Relaxed structures: Ti3MoCo2Si3

In Ti3MoCo2Si3, one Ti atom in 12 (site 2 of 2) was replaced by Mn, Nb or Hf. All runs used one cell of 36 atoms, in which the atoms and the lattice relaxed.

Mn substituting for Ti (site 2 of 2) in Ti3MoCo2Si3 (Amm2), 1 in 12, spin-polarized, relaxed in r2SCAN:
{"group": "Amm2", "cell": {"a": 10.736, "b": 6.911, "c": 13.038}, "sites": [["Co", "8f", 0.1257, 0.2481, 0.1855], ["Co", "8f", 0.3745, 0.249, 0.4362], ["Mn", "2a", 0, 0, 0.5409], ["Mo", "4d", 0, 0.2473, 0.8701], ["Mo", "4e", 0.5, 0.249, 0.622], ["Si", "2a", 0, 0, 0.2348], ["Si", "2a", 0, 0, 0.7287], ["Si", "2b", 0.5, 0, 0.4854], ["Si", "2b", 0.5, 0, 0.9853], ["Si", "8f", 0.1711, 0.249, 0.5065], ["Si", "8f", 0.3261, 0.2497, 0.2568], ["Ti", "2a", 0, 0, 0.0427], ["Ti", "2b", 0.5, 0, 0.2918], ["Ti", "2b", 0.5, 0, 0.7922], ["Ti", "4c", 0.2003, 0, 0.3584], ["Ti", "4c", 0.2003, 0, 0.8594], ["Ti", "4c", 0.2968, 0, 0.6106], ["Ti", "4c", 0.2974, 0, 0.1084]]}

Mn substituting for Ti (site 2 of 2) in Ti3MoCo2Si3 (Amm2), 1 in 12, spin-polarized, relaxed in PBEsol:
{"group": "Amm2", "cell": {"a": 10.65, "b": 6.863, "c": 12.976}, "sites": [["Co", "8f", 0.1255, 0.2487, 0.185], ["Co", "8f", 0.3736, 0.2485, 0.4372], ["Mn", "2a", 0, 0, 0.539], ["Mo", "4d", 0, 0.2477, 0.8691], ["Mo", "4e", 0.5, 0.249, 0.6224], ["Si", "2a", 0, 0, 0.2332], ["Si", "2a", 0, 0, 0.7251], ["Si", "2b", 0.5, 0, 0.4854], ["Si", "2b", 0.5, 0, 0.9854], ["Si", "8f", 0.1689, 0.2452, 0.5072], ["Si", "8f", 0.3258, 0.2499, 0.2576], ["Ti", "2a", 0, 0, 0.042], ["Ti", "2b", 0.5, 0, 0.2916], ["Ti", "2b", 0.5, 0, 0.7927], ["Ti", "4c", 0.1979, 0, 0.8603], ["Ti", "4c", 0.1989, 0, 0.3575], ["Ti", "4c", 0.2968, 0, 0.1084], ["Ti", "4c", 0.2971, 0, 0.6113]]}

Mn substituting for Ti (site 2 of 2) in Ti3MoCo2Si3 (Amm2), 1 in 12, spin-polarized, relaxed in HSE06 (doubtful):
{"group": "Amm2", "cell": {"a": 11.456, "b": 6.495, "c": 13.276}, "sites": [["Co", "8f", 0.1314, 0.2496, 0.186], ["Co", "8f", 0.3697, 0.2496, 0.9354], ["Mn", "2a", 0, 0, 0.554], ["Mo", "4d", 0, 0.2473, 0.8785], ["Mo", "4e", 0.5, 0.2495, 0.6302], ["Si", "2a", 0, 0, 0.2421], ["Si", "2a", 0, 0, 0.7411], ["Si", "2b", 0.5, 0, 0.4916], ["Si", "2b", 0.5, 0, 0.992], ["Si", "8f", 0.1678, 0.2476, 0.5034], ["Si", "8f", 0.3299, 0.2498, 0.2532], ["Ti", "2a", 0, 0, 0.0465], ["Ti", "2b", 0.5, 0, 0.2969], ["Ti", "2b", 0.5, 0, 0.7965], ["Ti", "4c", 0.197, 0, 0.851], ["Ti", "4c", 0.1972, 0, 0.3514], ["Ti", "4c", 0.3006, 0, 0.1013], ["Ti", "4c", 0.3043, 0, 0.6008]]}

Nb substituting for Ti (site 2 of 2) in Ti3MoCo2Si3 (Amm2), 1 in 12, relaxed in r2SCAN:
{"group": "Amm2", "cell": {"a": 10.736, "b": 6.928, "c": 13.093}, "sites": [["Co", "8f", 0.1245, 0.2499, 0.1856], ["Co", "8f", 0.3756, 0.2494, 0.4351], ["Mo", "4d", 0, 0.2497, 0.3709], ["Mo", "4e", 0.5, 0.2499, 0.6211], ["Nb", "2a", 0, 0, 0.5419], ["Si", "2a", 0, 0, 0.2341], ["Si", "2a", 0, 0, 0.7357], ["Si", "2b", 0.5, 0, 0.4846], ["Si", "2b", 0.5, 0, 0.9844], ["Si", "8f", 0.1755, 0.2478, 0.0061], ["Si", "8f", 0.3264, 0.2497, 0.7564], ["Ti", "2a", 0, 0, 0.0418], ["Ti", "2b", 0.5, 0, 0.292], ["Ti", "2b", 0.5, 0, 0.7922], ["Ti", "4c", 0.2017, 0, 0.8589], ["Ti", "4c", 0.2024, 0, 0.3589], ["Ti", "4c", 0.2982, 0, 0.6098], ["Ti", "4c", 0.2988, 0, 0.1105]]}

Nb substituting for Ti (site 2 of 2) in Ti3MoCo2Si3 (Amm2), 1 in 12, relaxed in PBEsol:
{"group": "Amm2", "cell": {"a": 10.71, "b": 6.873, "c": 13.04}, "sites": [["Co", "8f", 0.1247, 0.25, 0.1858], ["Co", "8f", 0.3754, 0.2494, 0.4353], ["Mo", "4d", 0, 0.2496, 0.371], ["Mo", "4e", 0.5, 0.2499, 0.6211], ["Nb", "2a", 0, 0, 0.5419], ["Si", "2a", 0, 0, 0.2339], ["Si", "2a", 0, 0, 0.7358], ["Si", "2b", 0.5, 0, 0.4844], ["Si", "2b", 0.5, 0, 0.9842], ["Si", "8f", 0.1753, 0.2476, 0.0063], ["Si", "8f", 0.3266, 0.2497, 0.7566], ["Ti", "2a", 0, 0, 0.0416], ["Ti", "2b", 0.5, 0, 0.2918], ["Ti", "2b", 0.5, 0, 0.7919], ["Ti", "4c", 0.201, 0, 0.8587], ["Ti", "4c", 0.2016, 0, 0.3587], ["Ti", "4c", 0.299, 0, 0.6094], ["Ti", "4c", 0.2997, 0, 0.1101]]}

Nb substituting for Ti (site 2 of 2) in Ti3MoCo2Si3 (Amm2), 1 in 12, relaxed in HSE06:
{"group": "Amm2", "cell": {"a": 10.704, "b": 6.879, "c": 13.05}, "sites": [["Co", "8f", 0.1243, 0.2497, 0.6855], ["Co", "8f", 0.3761, 0.2492, 0.4352], ["Mo", "4d", 0, 0.2497, 0.3713], ["Mo", "4e", 0.5, 0.2499, 0.1218], ["Nb", "2a", 0, 0, 0.5413], ["Si", "2a", 0, 0, 0.2338], ["Si", "2a", 0, 0, 0.7354], ["Si", "2b", 0.5, 0, 0.4849], ["Si", "2b", 0.5, 0, 0.9847], ["Si", "8f", 0.1758, 0.2477, 0.0058], ["Si", "8f", 0.326, 0.2496, 0.7563], ["Ti", "2a", 0, 0, 0.0412], ["Ti", "2b", 0.5, 0, 0.292], ["Ti", "2b", 0.5, 0, 0.7922], ["Ti", "4c", 0.2014, 0, 0.8587], ["Ti", "4c", 0.2023, 0, 0.3589], ["Ti", "4c", 0.2981, 0, 0.6101], ["Ti", "4c", 0.2987, 0, 0.1109]]}

Hf substituting for Ti (site 2 of 2) in Ti3MoCo2Si3 (Amm2), 1 in 12, relaxed in r2SCAN:
{"group": "Amm2", "cell": {"a": 10.794, "b": 6.917, "c": 13.127}, "sites": [["Co", "8f", 0.125, 0.2489, 0.1862], ["Co", "8f", 0.3765, 0.2491, 0.9343], ["Hf", "2a", 0, 0, 0.5444], ["Mo", "4d", 0, 0.2485, 0.8718], ["Mo", "4e", 0.5, 0.25, 0.6206], ["Si", "2a", 0, 0, 0.236], ["Si", "2a", 0, 0, 0.7396], ["Si", "2b", 0.5, 0, 0.484], ["Si", "2b", 0.5, 0, 0.9843], ["Si", "8f", 0.1774, 0.245, 0.0053], ["Si", "8f", 0.3271, 0.2499, 0.7559], ["Ti", "2a", 0, 0, 0.0423], ["Ti", "2b", 0.5, 0, 0.292], ["Ti", "2b", 0.5, 0, 0.7917], ["Ti", "4c", 0.2031, 0, 0.3598], ["Ti", "4c", 0.2034, 0, 0.8579], ["Ti", "4c", 0.2993, 0, 0.6088], ["Ti", "4c", 0.3, 0, 0.1104]]}

Hf substituting for Ti (site 2 of 2) in Ti3MoCo2Si3 (Amm2), 1 in 12, relaxed in PBEsol:
{"group": "Amm2", "cell": {"a": 10.769, "b": 6.861, "c": 13.074}, "sites": [["Co", "8f", 0.1254, 0.2488, 0.1864], ["Co", "8f", 0.3762, 0.2491, 0.9345], ["Hf", "2a", 0, 0, 0.5442], ["Mo", "4d", 0, 0.2487, 0.8719], ["Mo", "4e", 0.5, 0.2499, 0.6208], ["Si", "2a", 0, 0, 0.2358], ["Si", "2a", 0, 0, 0.7395], ["Si", "2b", 0.5, 0, 0.4839], ["Si", "2b", 0.5, 0, 0.9843], ["Si", "8f", 0.1773, 0.2447, 0.0055], ["Si", "8f", 0.3272, 0.2499, 0.7561], ["Ti", "2a", 0, 0, 0.0421], ["Ti", "2b", 0.5, 0, 0.2918], ["Ti", "2b", 0.5, 0, 0.7915], ["Ti", "4c", 0.2024, 0, 0.3595], ["Ti", "4c", 0.2026, 0, 0.8575], ["Ti", "4c", 0.2999, 0, 0.6085], ["Ti", "4c", 0.3009, 0, 0.1101]]}

Hf substituting for Ti (site 2 of 2) in Ti3MoCo2Si3 (Amm2), 1 in 12, relaxed in HSE06:
{"group": "Amm2", "cell": {"a": 10.766, "b": 6.869, "c": 13.092}, "sites": [["Co", "8f", 0.1246, 0.2492, 0.1863], ["Co", "8f", 0.3771, 0.2489, 0.934], ["Hf", "2a", 0, 0, 0.5448], ["Mo", "4d", 0, 0.2481, 0.8724], ["Mo", "4e", 0.5, 0.25, 0.1211], ["Si", "2a", 0, 0, 0.2362], ["Si", "2a", 0, 0, 0.7403], ["Si", "2b", 0.5, 0, 0.484], ["Si", "2b", 0.5, 0, 0.9844], ["Si", "8f", 0.1782, 0.2447, 0.0048], ["Si", "8f", 0.3269, 0.25, 0.7556], ["Ti", "2a", 0, 0, 0.0421], ["Ti", "2b", 0.5, 0, 0.2919], ["Ti", "2b", 0.5, 0, 0.7915], ["Ti", "4c", 0.2032, 0, 0.3599], ["Ti", "4c", 0.2037, 0, 0.8578], ["Ti", "4c", 0.2994, 0, 0.6089], ["Ti", "4c", 0.2999, 0, 0.1107]]}
